Tetragonal Rb2KAsCl5F from first principles

Rb2KAsCl5F was built from Rb2KInF6 (Fm-3m) by replacing In by Al, then replacing Al by As, then replacing 83.3% of the F by Cl in an ordered pattern.

Method
Structure relaxed by r2SCAN in the program VASP. Also run on that structure: the hybrid HSE06@PBE (GPAW). Relaxed separately: PBEsol (GPAW).

Computing times, on virtual CPUs of a shared Intel Xeon server
Method | k-points | One run
r2SCAN (VASP) | 5×5×5 | not given
r2SCAN (GPAW) | 5×5×5 | 8.5 min on 4 CPUs
PBEsol (GPAW) | 5×5×5 | 4.4 min on 2 CPUs
SCAN (VASP) | 5×5×5 | not given
HSE06@PBE (GPAW) | 3×3×3 | 2.3 min on 4 CPUs
One run is the wall time to compute the 10-atom cell from scratch, at fixed geometry with those k-points, plus any analysis of its bands, orbitals and charges, which differs between methods.

A machine-learned potential finds that this structure, once disturbed, distorts and gains at least 18 meV per atom.

Properties
Method | Band gap (eV) | Formation energy (eV/atom) | Volume per atom (Å³) | Harmonic-mean electron mass (m_e)
r2SCAN | 3.77 | −1.825 | 29.35 | 0.989
HSE06@PBE | 4.49 | n/a | n/a | n/a
PBEsol | 3.44 | −1.680 | 28.83 | 0.873

In r2SCAN the gap is nearly direct; the valence edge is mainly Cl p and As s; the conduction edge is mainly As p.

Stability
At 0 K, the machine-learned potential SevenNet-l3i5+D3(BJ) finds it unstable, with imaginary vibration at the zone centre (down to 57i cm⁻¹).

Structure
data_Rb2KAsCl5F
_symmetry_space_group_name_H-M 'I4mm'
_symmetry_Int_Tables_number 107
_cell_length_a 7.677
_cell_length_b 7.677
_cell_length_c 9.96
_cell_angle_alpha 90
_cell_angle_beta 90
_cell_angle_gamma 90
loop_
_atom_site_label
_atom_site_fract_x
_atom_site_fract_y
_atom_site_fract_z
Cl1 0.2693 0.2693 0.4805
Cl2 0 0 0.2438
F1 0 0 0.7942
K1 0 0 0.5414
Rb1 0 0.5 0.2562
As1 0 0 0.9861

K has 5 Cl at 2.96 to 2.99 and 1 F at 2.52 Å; As has 5 Cl at 2.51 to 2.57 and 1 F at 1.91 Å.